Computed properties of Zr4Au3In (P4/mmm)

The starting structure is a calculated one from the Alexandria database (agm006059960).

The DFT code relaxed the cell in PBEsol, with the DFT code's soft PAW datasets, plane waves to 420 eV, Gaussian smearing of 0.1 eV. A copy was also relaxed with the hybrid HSE06 and the machine-learned potential SevenNet-0.

Computing times, on virtual CPUs of a shared AMD EPYC server
Method | k-points | One run
PBEsol | 9×9×5 | 40 s on 1 CPU
r2SCAN | 9×9×5 | 62 s on 1 CPU
HSE06 | 7×7×4 | 54 s on 6 CPUs
SevenNet-0 | n/a | under 1 s on 1 CPU
One run is the wall time to compute the 8-atom cell from scratch, at fixed geometry with those k-points, plus any analysis of its bands, orbitals and charges, which differs between methods.

The resistivity is only the part that phonons cause in a perfect, ordered crystal, by the Boltzmann equation with harmonic phonons and no thermal expansion. In tests, half of 74 compounds measured 1.1 to 2 times r2SCAN's value, or 1.2 to 2.1 times PBEsol's, in part from their defects. A quarter measured more, carbides often several times as much, and a few about a third less than was computed. Spin-orbit coupling is left out, and can matter with Au: in tests with Ta, W, Re, Ir and Pt, leaving it out put the resistivity 4 to 36% low. The mean over directions is the inverse of the mean conductivity, and is near a polycrystal's value. HSE06 tends to make a metal's bands too wide and its moments too large, so a GGA is often nearer to measurement.

The crystal is tetragonal (P4/mmm). Its primitive cell in POSCAR format:
Zr4Au3In
1.0
4.3036 0 0
0 4.3036 0
0 0 8.3814
Zr In Au
4 1 3
Direct
0 0.5 0.2424
0 0.5 0.7576
0.5 0 0.2424
0.5 0 0.7576
0.5 0.5 0.5
0 0 0
0 0 0.5
0.5 0.5 0

Method | Formation energy (eV/atom) | Volume per atom (Å³) | Resistivity from phonons at 300 K (mean over directions), in μΩ cm | Bulk modulus (GPa)
PBEsol | −0.505 | 19.40 | 25.8 | 132
HSE06 | −0.451 | 19.99 | n/a | n/a
SevenNet-0 | −0.441 | 20.72 | n/a | 116

It has no band gap in PBEsol, and the states at the Fermi level are mainly Zr d. It has none in HSE06 either.

At 0 K, PBEsol finds no imaginary vibration in a supercell of 144 atoms, though r2SCAN in a DFT program finds an imaginary vibration in a supercell of 144 atoms, which may only come from too few k-points.